Relaxed structures: Sr2Au3Zn4Al

One point defect at a time was put into Sr2Au3Zn4Al: Sr vacancy; Au interstitial. The perfect cell has 30 atoms. Its lattice was held, and the atoms relaxed.

Sr2Au3Zn4Al (P-4m2), relaxed in r2SCAN:
{"group": "P-4m2", "cell": {"a": 4.344, "c": 11.09}, "sites": [["Al", "1b", 0.5, 0.5, 0], ["Au", "1a", 0, 0, 0], ["Au", "2g", 0, 0.5, 0.3667], ["Sr", "2g", 0, 0.5, 0.7507], ["Zn", "1c", 0.5, 0.5, 0.5], ["Zn", "1d", 0, 0, 0.5], ["Zn", "2g", 0, 0.5, 0.132]]}

Sr2Au3Zn4Al (started in P-4m2), relaxed in PBEsol (doubtful: it relaxed to a cell whose proportions differ from the given one's by over 8%):
{"group": "C222", "cell": {"a": 6.037, "b": 6.037, "c": 11.179}, "sites": [["Al", "2b", 0, 0.5, 0], ["Au", "2a", 0, 0, 0], ["Au", "4k", 0.25, 0.25, 0.6348], ["Sr", "4k", 0.25, 0.25, 0.2506], ["Zn", "2c", 0, 0.5, 0.5], ["Zn", "2d", 0, 0, 0.5], ["Zn", "4k", 0.25, 0.25, 0.865]]}

A neutral Sr vacancy in Sr2Au3Zn4Al (P-4m2), 30-atom cell, relaxed in r2SCAN:
29
Lattice="-4.3439 -4.3439 0 -8.6879 4.344 0 0 0 -11.0899" pbc="T T T"
Al -6.701 -1.784 -11.08
Au -8.754 -0.057 -11.072
Al -6.454 2.201 -11.086
Au -8.594 4.081 -11.069
Al -10.484 2.054 -10.94
Zn -2.293 0.141 -9.985
Zn -10.853 -0.065 -9.469
Zn -6.795 0.27 -9.311
Sr -4.375 -2.161 -8.527
Sr -4.35 2.158 -8.161
Au -2.125 -0.064 -7.368
Au -10.954 0.081 -6.956
Au -6.417 -0.117 -6.804
Zn -6.36 -2.431 -5.56
Zn -2.181 -2.05 -5.586
Zn -4.104 -0.153 -5.561
Zn -0.131 0 -5.585
Zn -8.737 0.109 -5.625
Zn -6.635 2.209 -5.622
Au -4.31 2.143 -4.27
Au -8.739 2.207 -4.085
Au -4.28 -2.228 -3.892
Sr -6.452 -0.043 -2.996
Sr -10.866 -0.009 -2.824
Sr -2.149 -0.007 -2.567
Zn -8.691 -2.142 -1.645
Zn -8.541 2.016 -1.567
Zn -4.235 -2.213 -1.148
Au -4.739 0.123 -0.017

A neutral Sr vacancy in Sr2Au3Zn4Al (P-4m2), 30-atom cell, relaxed in PBEsol (doubtful: it relaxed to a cell whose proportions differ from the given one's by over 8%):
29
Lattice="-4.2685 -4.2685 0 -8.5378 4.2693 0 0 0 -11.1792" pbc="T T T"
Al -6.579 -1.782 -11.164
Au -8.604 -0.059 -11.17
Au -4.619 0.14 -11.175
Au -8.417 4.047 -11.172
Al -10.362 2.005 -11.062
Zn -2.225 0.114 -10.017
Zn -10.65 -0.078 -9.521
Zn -6.691 0.279 -9.39
Sr -4.3 -2.116 -8.588
Sr -4.264 2.112 -8.223
Au -2.069 -0.077 -7.416
Au -10.762 0.077 -7.035
Au -6.313 -0.106 -6.893
Zn -8.589 0.099 -5.656
Zn -6.515 2.173 -5.655
Zn -6.249 -2.377 -5.611
Zn -2.147 -2.028 -5.624
Zn -4.041 -0.152 -5.612
Zn -0.114 0.004 -5.617
Au -4.235 2.101 -4.282
Au -8.59 2.168 -4.094
Au -4.208 -2.186 -3.912
Sr -6.348 -0.043 -3.005
Sr -10.68 -0.01 -2.851
Sr -2.112 -0.006 -2.602
Zn -8.547 -2.102 -1.679
Zn -8.411 1.988 -1.585
Zn -4.193 -2.152 -1.212
Al -6.348 2.169 -0.008

A neutral Au interstitial in Sr2Au3Zn4Al (P-4m2), 30-atom cell, relaxed in r2SCAN:
31
Lattice="-4.3439 -4.3439 0 -8.6879 4.344 0 0 0 -11.0899" pbc="T T T"
Au -4.428 -4.06 -11.037
Al -2.344 -2.253 -11.035
Al -6.206 2.222 -10.971
Al -6.501 -2.425 -10.811
Zn -2.219 -0.235 -9.559
Zn -11.075 -0.071 -9.477
Au -6.455 -0.105 -9.221
Sr -8.661 2.06 -8.379
Sr -4.393 -2.138 -8.157
Sr -8.689 -2.123 -8.055
Au -2.064 -0.07 -7.066
Au -10.951 0.146 -6.989
Au -6.49 0.057 -6.523
Zn -4.37 -4.317 -5.452
Zn -6.415 -2.349 -5.473
Zn -4.081 0.042 -5.485
Zn -8.863 0.313 -5.489
Zn -6.676 2.446 -5.485
Zn -2.093 -2.092 -5.431
Au -8.662 -1.968 -4.238
Au -4.282 -2.116 -4.013
Au -8.723 2.34 -3.796
Sr -6.391 0.216 -3.322
Sr -10.898 0.15 -2.741
Sr -2.152 0.079 -2.671
Zn -8.453 -1.849 -1.657
Zn -4.51 -1.884 -1.44
Zn -8.532 2.318 -1.196
Zn -6.743 -0.15 -0.575
Au -9.216 0.116 -0.067
Au -4.204 0.379 -0.096

A neutral Au interstitial in Sr2Au3Zn4Al (P-4m2), 30-atom cell, relaxed in PBEsol (doubtful: it relaxed to a cell whose proportions differ from the given one's by over 8%):
31
Lattice="-4.2685 -4.2685 0 -8.5378 4.2693 0 0 0 -11.1792" pbc="T T T"
Au -4.336 -4.064 -11.154
Al -2.257 -2.166 -11.16
Au -8.975 0.09 -11.15
Al -6.165 2.212 -11.014
Al -6.376 -2.369 -10.865
Zn -2.137 -0.223 -9.575
Zn -10.888 0.015 -9.533
Au -6.398 -0.049 -9.371
Sr -8.507 2.051 -8.381
Sr -4.34 -2.052 -8.243
Sr -8.548 -2.084 -8.128
Au -2.018 -0.066 -7.107
Au -10.792 0.171 -7.067
Au -6.399 0.069 -6.653
Zn -4.288 -4.216 -5.475
Zn -6.292 -2.289 -5.534
Zn -2.091 -2.058 -5.462
Zn -4.033 0.023 -5.541
Zn -8.736 0.268 -5.538
Zn -6.535 2.422 -5.531
Au -8.506 -1.963 -4.23
Au -4.213 -2.081 -3.989
Au -8.578 2.29 -3.861
Sr -6.316 0.188 -3.414
Sr -10.692 0.132 -2.723
Sr -2.122 0.078 -2.7
Zn -8.334 -1.863 -1.647
Zn -4.452 -1.871 -1.447
Zn -8.374 2.217 -1.295
Zn -6.561 -0.145 -0.685
Au -4.096 0.321 -0.031
